Relaxed structures: PuPt2

One point defect at a time was put into PuPt2: Pt vacancy; Pu vacancy; Pt-on-Pu antisite. The perfect cell has 24 atoms. In each cell the atoms and the lattice relaxed.

A neutral Pt vacancy in PuPt2 (Fd-3m), 24-atom cell, spin-polarized, relaxed in PBEsol:
{"group": "R-3m", "cell": {"a": 10.726, "c": 12.998}, "sites": [["Pt", "9e", 0, 0.5, 0], ["Pt", "18g", 0, 0.2509, 0.5], ["Pt", "18h", 0.0823, 0.1645, 0.1599], ["Pu", "6c", 0, 0, 0.3733], ["Pu", "18h", 0.0028, 0.5014, 0.624]]}

A neutral Pu vacancy in PuPt2 (Fd-3m), 24-atom cell, spin-polarized, relaxed in PBEsol:
{"group": "P-43m", "cell": {"a": 7.573}, "sites": [["Pt", "4e", 0.3761, 0.3761, 0.3761], ["Pt", "12i", 0.1273, 0.1273, 0.378], ["Pu", "3c", 0, 0.5, 0.5], ["Pu", "4e", 0.2339, 0.2339, 0.7661]]}

A neutral Pt-on-Pu antisite in PuPt2 (Fd-3m), 24-atom cell, spin-polarized, relaxed in PBEsol:
{"group": "P-43m", "cell": {"a": 7.566}, "sites": [["Pt", "1a", 0, 0, 0], ["Pt", "4e", 0.376, 0.376, 0.376], ["Pt", "12i", 0.1264, 0.1264, 0.3762], ["Pu", "3c", 0, 0.5, 0.5], ["Pu", "4e", 0.2372, 0.2372, 0.7628]]}
